Relaxed structures: YRhGa

In YRhGa, one Ga atom in 8 was replaced by Zn or In. All runs used one cell of 24 atoms, in which the atoms and the lattice relaxed.

YRhGa (Pnma), relaxed in HSE06:
{"group": "Pnma", "cell": {"a": 6.783, "b": 4.266, "c": 7.795}, "sites": [["Ga", "4c", 0.1474, 0.25, 0.5659], ["Rh", "4c", 0.2339, 0.75, 0.3852], ["Y", "4c", 0.0316, 0.25, 0.1855]]}

Zn substituting for Ga in YRhGa (Pnma), 1 in 8, relaxed in r2SCAN:
24
Lattice="-6.8186 4.2661 0.0033 6.8186 4.2661 -0.0033 0.0037 -4.2661 -7.7644" pbc="T T T"
Zn -2.34 1.067 -7.229
Ga 4.44 1.067 -7.227
Rh -4.981 1.067 -6.906
Rh 1.833 1.067 -6.897
Y -0.181 -1.075 -6.307
Y -0.181 3.208 -6.307
Y -3.595 3.175 -5.343
Y 3.224 3.224 -5.347
Rh 5.237 1.067 -4.75
Rh -1.532 1.067 -4.701
Ga 1.077 1.067 -4.416
Ga 1.046 5.333 -4.412
Ga -1.048 -1.085 -3.358
Ga -1.048 3.218 -3.358
Rh -5.26 3.199 -3.02
Rh 1.559 3.2 -3.023
Y -3.231 1.067 -2.418
Y 3.598 1.067 -2.411
Y 0.19 1.067 -1.466
Y 0.186 5.333 -1.455
Rh -1.839 3.173 -0.88
Rh 4.979 3.226 -0.884
Ga -4.453 3.204 -0.527
Ga 2.366 3.195 -0.53

Zn substituting for Ga in YRhGa (Pnma), 1 in 8, relaxed in PBEsol:
24
Lattice="-6.7444 4.2271 0.0037 6.7444 4.2271 -0.0037 0.0042 -4.2271 -7.7304" pbc="T T T"
Zn -2.319 1.057 -7.198
Ga 4.394 1.057 -7.198
Rh -4.938 1.057 -6.869
Rh 1.808 1.057 -6.865
Y -0.182 -1.062 -6.282
Y -0.182 3.175 -6.282
Y -3.556 3.146 -5.318
Y 3.189 3.195 -5.322
Rh -1.525 1.057 -4.689
Rh 5.172 1.057 -4.734
Ga 1.063 1.057 -4.396
Ga 1.03 5.284 -4.392
Ga -1.035 -1.074 -3.343
Ga -1.035 3.187 -3.343
Rh -5.193 3.169 -3.002
Rh 1.552 3.172 -3.006
Y -3.193 1.057 -2.409
Y 3.562 1.057 -2.403
Y 0.19 1.057 -1.457
Y 0.185 5.284 -1.445
Rh -1.811 3.146 -0.879
Rh 4.934 3.195 -0.883
Ga -4.402 3.176 -0.523
Ga 2.343 3.165 -0.526

Zn substituting for Ga in YRhGa (Pnma), 1 in 8, relaxed in HSE06:
24
Lattice="-6.8432 4.1811 0.0031 6.8432 4.1811 -0.0031 0.0034 -4.1811 -7.893" pbc="T T T"
Zn -2.412 1.045 -7.379
Ga 4.377 1.045 -7.367
Rh -5.05 1.045 -6.971
Rh 1.778 1.045 -6.966
Y -0.237 -1.063 -6.434
Y -0.237 3.153 -6.434
Y -3.661 3.112 -5.407
Y 3.182 3.159 -5.411
Rh 5.206 1.045 -4.87
Rh -1.581 1.045 -4.824
Ga 1.012 1.045 -4.467
Ga 0.98 5.226 -4.456
Ga -0.981 -1.064 -3.437
Ga -0.981 3.155 -3.437
Rh -5.226 3.136 -3.023
Rh 1.617 3.136 -3.026
Y -3.194 1.045 -2.483
Y 3.67 1.045 -2.474
Y 0.246 1.045 -1.473
Y 0.233 5.226 -1.457
Rh 5.048 3.18 -0.951
Rh -1.795 3.092 -0.948
Ga -4.398 3.139 -0.509
Ga 2.445 3.132 -0.512

In substituting for Ga in YRhGa (Pnma), 1 in 8, relaxed in r2SCAN:
24
Lattice="-6.8244 4.3138 0.0196 6.8244 4.3138 -0.0196 0.0221 -4.3138 -7.7941" pbc="T T T"
Ga 4.469 1.078 -7.275
In -2.344 1.078 -7.247
Rh -5.047 1.078 -6.89
Rh 1.861 1.078 -6.933
Y -0.155 -1.108 -6.324
Y -0.155 3.265 -6.324
Y 3.216 3.207 -5.343
Y -3.609 3.264 -5.324
Rh 5.262 1.078 -4.794
Rh -1.506 1.078 -4.657
Ga 1.076 1.078 -4.435
Ga 1.057 5.392 -4.412
Ga -1.031 -1.097 -3.372
Ga -1.031 3.254 -3.372
Rh -5.246 3.239 -3.015
Rh 1.579 3.232 -3.035
Y 3.612 1.078 -2.484
Y -3.23 1.078 -2.431
Y 0.202 1.078 -1.486
Y 0.213 5.392 -1.474
Rh -1.833 3.165 -0.917
Rh 4.991 3.305 -0.937
Ga -4.456 3.242 -0.516
Ga 2.369 3.228 -0.536

In substituting for Ga in YRhGa (Pnma), 1 in 8, relaxed in PBEsol:
24
Lattice="-6.7593 4.263 0.0205 6.7593 4.263 -0.0205 0.023 -4.263 -7.7704" pbc="T T T"
Ga 4.424 1.066 -7.254
In -2.323 1.066 -7.227
Rh -5.009 1.066 -6.865
Rh 1.834 1.066 -6.907
Y -0.159 -1.093 -6.306
Y -0.159 3.224 -6.306
Y -3.577 3.222 -5.305
Y 3.183 3.173 -5.326
Rh 5.204 1.066 -4.783
Rh -1.506 1.066 -4.65
Ga 1.062 1.066 -4.421
Ga 1.043 5.329 -4.397
Ga -1.015 -1.085 -3.362
Ga -1.015 3.216 -3.362
Rh -5.184 3.201 -3
Rh 1.575 3.194 -3.021
Y 3.584 1.066 -2.477
Y -3.193 1.066 -2.425
Y 0.205 1.066 -1.48
Y 0.214 5.329 -1.465
Rh -1.804 3.127 -0.918
Rh 4.955 3.267 -0.939
Ga -4.41 3.203 -0.512
Ga 2.349 3.191 -0.532

In substituting for Ga in YRhGa (Pnma), 1 in 8, relaxed in HSE06:
24
Lattice="-6.8132 4.268 0.0158 6.8132 4.268 -0.0158 0.0175 -4.268 -7.8765" pbc="T T T"
In -2.38 1.067 -7.351
Ga 4.391 1.067 -7.368
Rh 1.806 1.067 -6.96
Rh -5.067 1.067 -6.935
Y -0.193 -1.103 -6.41
Y -0.193 3.237 -6.41
Y -3.641 3.222 -5.364
Y 3.172 3.18 -5.38
Rh 5.208 1.067 -4.877
Rh -1.548 1.067 -4.753
Ga 1.018 1.067 -4.456
Ga 0.997 5.335 -4.441
Ga -0.976 -1.082 -3.425
Ga -0.976 3.215 -3.425
Rh -5.201 3.2 -3.013
Rh 1.612 3.202 -3.029
Y -3.188 1.067 -2.488
Y 3.644 1.067 -2.525
Y 0.242 1.067 -1.474
Y 0.241 5.335 -1.466
Rh -1.792 3.128 -0.96
Rh 5.021 3.274 -0.976
Ga -4.4 3.195 -0.509
Ga 2.413 3.207 -0.525
